Relaxed structures: BN

Hydrostatic pressure was applied to BN. The atoms and the lattice relaxed at each pressure.

BN (P63/mmc), at 4 GPa, relaxed in rev-vdW-DF2 (VASP):
{"group": "P6_3/mmc", "cell": {"a": 2.501, "c": 6.083}, "sites": [["B", "2b", 0, 0, 0.25], ["N", "2d", "1/3", "2/3", 0.75]]}
